Relaxed structures: InAl2Sb3

In InAl2Sb3, every Sb atom was replaced by P or As. Each began in the structure of InAl2Sb3, and the atoms and the lattice relaxed within its symmetry.

InAl2P3 (P3m1), relaxed in PBEsol (GPAW):
{"group": "P3m1", "cell": {"a": 3.954, "c": 19.519}, "sites": [["Al", "1a", 0, 0, 0.8334], ["Al", "1c", "2/3", "1/3", 0.3329], ["Al", "1c", "2/3", "1/3", 0.6727], ["Al", "1c", "2/3", "1/3", 0.9936], ["In", "1a", 0, 0, 0.1649], ["In", "1a", 0, 0, 0.5043], ["P", "1a", 0, 0, 0.2951], ["P", "1a", 0, 0, 0.6345], ["P", "1a", 0, 0, 0.9553], ["P", "1c", "2/3", "1/3", 0.1147], ["P", "1c", "2/3", "1/3", 0.4541], ["P", "1c", "2/3", "1/3", 0.7947]]}

InAl2As3 (P3m1), held on the lattice of InAl2Sb3, relaxed in PBEsol (GPAW):
{"group": "P3m1", "cell": {"a": 4.415, "c": 21.836}, "sites": [["Al", "1a", 0, 0, 0.8339], ["Al", "1c", "2/3", "1/3", 0.3337], ["Al", "1c", "2/3", "1/3", 0.673], ["Al", "1c", "2/3", "1/3", 0.9948], ["As", "1a", 0, 0, 0.2945], ["As", "1a", 0, 0, 0.6337], ["As", "1a", 0, 0, 0.9555], ["As", "1c", "2/3", "1/3", 0.1159], ["As", "1c", "2/3", "1/3", 0.4551], ["As", "1c", "2/3", "1/3", 0.7945], ["In", "1a", 0, 0, 0.1631], ["In", "1a", 0, 0, 0.5025]]}
